Relaxed structures: CaVAs2O8

Films of CaVAs2O8 with (100) faces were cut to different thicknesses. Each has the bulk's composition, and bare surfaces. Indices refer to the conventional cell of the ordered crystal (C2/m). The in-plane lattice was held at the bulk's, and all atoms relaxed.

The (100) surface of CaVAs2O8 (C2/m), 4.0 Å film, spin-polarized, relaxed in PBEsol:
12
Lattice="6.9652 0 0 0 5.4765 0 0 0 16.6928" pbc="T T F"
As 1.804 0 6.808
O 0.143 0 6.993
O 4.808 2.738 7.109
O 2.342 1.433 7.598
O 2.342 4.044 7.598
Ca 0.113 2.738 8.346
V 3.595 2.738 8.346
O 4.848 1.433 9.095
O 4.848 4.044 9.095
O 2.383 2.738 9.584
O 0.082 0 9.7
As 5.387 0 9.885

The (100) surface of CaVAs2O8 (C2/m), 8.0 Å film, spin-polarized, relaxed in PBEsol:
24
Lattice="6.9652 0 0 0 5.4765 0 0 0 20.7011" pbc="T T F"
O 3.636 2.738 6.5
O 0.182 0 6.95
As 1.823 0 7.199
V 3.526 2.738 8.08
O 2.15 1.41 8.245
O 2.15 4.067 8.245
O 4.943 1.417 8.371
O 4.943 4.06 8.371
Ca 0.027 2.738 8.677
As 5.05 0 9.371
O 6.654 0 9.888
O 3.436 2.738 10.167
O 3.868 0 10.534
O 0.649 2.738 10.813
As 2.253 2.738 11.33
Ca 0.312 0 12.024
O 2.36 1.322 12.33
O 2.36 4.155 12.33
O 5.153 1.328 12.456
O 5.153 4.148 12.456
V 3.778 0 12.621
As 5.48 2.738 13.502
O 0.156 2.738 13.751
O 3.667 0 14.201

The (100) surface of CaVAs2O8 (C2/m), 12.0 Å film, spin-polarized, relaxed in PBEsol:
36
Lattice="6.9652 0 0 0 5.4765 0 0 0 24.7093" pbc="T T F"
O 3.759 2.738 6.508
O 0.185 0 7.144
As 1.858 0 7.088
V 3.47 2.738 8.065
O 2.198 1.417 8.208
O 2.198 4.06 8.208
O 4.991 1.426 8.446
O 4.991 4.051 8.446
Ca 0.043 2.738 8.575
As 5.153 0 9.369
O 6.644 0 10.105
O 3.482 2.738 10.195
O 3.876 0 10.553
O 0.616 2.738 10.737
As 2.203 2.738 11.241
O 2.332 1.318 12.262
O 2.332 4.159 12.262
Ca 0.225 0 12.355
V 3.708 0 12.355
O 5.084 1.318 12.448
O 5.084 4.159 12.448
As 5.213 2.738 13.469
O 6.8 2.738 13.973
O 3.54 0 14.156
O 3.934 2.738 14.514
O 0.772 0 14.604
As 2.263 0 15.341
Ca 0.408 2.738 16.134
O 2.425 1.426 16.263
O 2.425 4.051 16.263
O 5.218 1.417 16.501
O 5.218 4.06 16.501
V 3.946 2.738 16.644
O 0.266 0 17.565
As 5.558 0 17.621
O 3.657 2.738 18.202
